Crystal record: WCo3GeSi3 (R3)

WCo3GeSi3 was modelled from MoCo3GeSi3 (R3; itself made from CoSi by substitution) by replacing Mo by W.

Method
The geometry is from PBEsol (Quantum ESPRESSO, 50 Ry cutoff) under symmetry constraints. Values from the machine-learned potential MACE-MPA-0 and PBE (VASP) follow a separate relaxation.

Computing times, on virtual CPUs of a shared server
Method | k-points | One run
PBEsol (Quantum ESPRESSO) | 9×9×9 | 2 min on 8 CPUs
PBE (VASP) | 9×9×9 | not given
r2SCAN (VASP) | 9×9×9 | not given
MACE-MPA-0 | n/a | under 1 s on 1 CPU
One run is the wall time to compute the 8-atom cell from scratch, at fixed geometry with those k-points, plus any analysis of its bands, orbitals and charges, which differs between methods.

The density of states is a broadened average over interpolated bands, and can be 20% or more from the value at the Fermi level itself. The properties listed below are for a state with no moment on Co.

Properties
Property | Method and value
Formation energy (eV/atom) | PBEsol gives −0.346, MACE-MPA-0 gives −0.333, PBE gives −0.278
Volume per atom (Å³) | PBEsol gives 12.08, MACE-MPA-0 gives 12.21, PBE gives 12.52
Bulk modulus (GPa) | MACE-MPA-0 gives 202
Density of states at E_F (states/eV per atom) | PBEsol gives 0.73, PBE gives 0.76

It has no band gap in PBEsol, and the states at the Fermi level are mainly Co d.

Stability
At 0 K, MACE-MPA-0 finds no imaginary vibration in a supercell of 64 atoms.

Structure
The crystal is trigonal (R3). Its primitive cell in POSCAR format:
WCo3GeSi3
1.0
3.2091 1.8528 2.7093
-3.2091 1.8528 2.7093
0 -3.7056 2.7093
Si Co Ge W
3 3 1 1
Direct
0.173 0.352 0.646
0.352 0.646 0.173
0.646 0.173 0.352
0.8592 0.6313 0.3676
0.6313 0.3676 0.8592
0.3676 0.8592 0.6313
0.8336 0.8336 0.8336
0.1373 0.1373 0.1373